Crystal record: PdCuMg2 (P4/mmm)

PdCuMg2 was derived from PdCuZn2 (P4/mmm) by replacing Zn by Mg.

How was it computed?
We optimised the atoms and lattice with plane-wave r2SCAN in our DFT code, keeping the symmetry. For comparison we relaxed it with the hybrid HSE06 (our DFT code) and PBEsol (our DFT code).

Computing times, on virtual CPUs of a shared AMD EPYC server
Method | k-points | One run
r2SCAN (our DFT code) | 10×10×11 | 30 s on 1 CPU
r2SCAN (GPAW) | 10×10×11 | not given
PBEsol (our DFT code) | 10×10×11 | 19 s on 1 CPU
r2SCAN (GPAW, second run) | 10×10×11 | not given
rMS-RPBEl (VASP) | 10×10×11 | not given
HSE06 (our DFT code) | 8×8×9 | 30 s on 4 CPUs
RPA@r2SCAN (VASP) | n/a | not given
One run is the wall time to compute the 4-atom cell from scratch, at fixed geometry with those k-points, plus any analysis of its bands, orbitals and charges, which differs between methods. The RPA's time for a cell covers about twenty starts of its program, on the primitive cell and several k-meshes, which count as one run.

The cell's proportions changed by 28% as it relaxed. HSE06 tends to make a metal's bands too wide and its moments too large, so a GGA is often nearer to measurement. The density of states is a broadened average over interpolated bands, and can be 20% or more from the value at the Fermi level itself.

Where are the atoms?
data_PdCuMg2
_symmetry_space_group_name_H-M 'P4/mmm'
_symmetry_Int_Tables_number 123
_cell_length_a 4.466
_cell_length_b 4.466
_cell_length_c 3.109
_cell_angle_alpha 90
_cell_angle_beta 90
_cell_angle_gamma 90
loop_
_atom_site_label
_atom_site_fract_x
_atom_site_fract_y
_atom_site_fract_z
Cu1 0.5 0.5 0
Mg1 0 0.5 0.5
Pd1 0 0 0

What does the calculation predict?
Property | Method and value
Formation energy (eV/atom) | r2SCAN gives −0.392, HSE06 gives −0.493, PBEsol gives −0.380
Volume per atom (Å³) | r2SCAN gives 15.50, HSE06 gives 15.85, PBEsol gives 15.34
Bulk modulus (GPa) | HSE06 gives 82, PBEsol gives 91
Density of states at E_F (states/eV per atom) | r2SCAN gives 0.29, HSE06 gives 0.25, PBEsol gives 0.30
Shear modulus (GPa) | HSE06 gives 33, PBEsol gives 34
Debye temperature from elasticity (K) | HSE06 gives 319, PBEsol gives 323

It has no band gap in r2SCAN. It has none in HSE06 either. With 13×13×15 k-points in place of 10×10×11, r2SCAN gives a density of states at E_F of 0.34 states/eV per atom.

What is known of its stability?
At 0 K, r2SCAN finds no imaginary vibration at the zone centre. The RPA's numerical error is about 5 meV per atom in a crystal with a clear gap and 15 in one without, or at times three times that, so it doesn't resolve smaller differences. In RPA@r2SCAN (VASP), at the r2SCAN geometry, this crystal's formation energy from the elements is −0.412 eV/atom.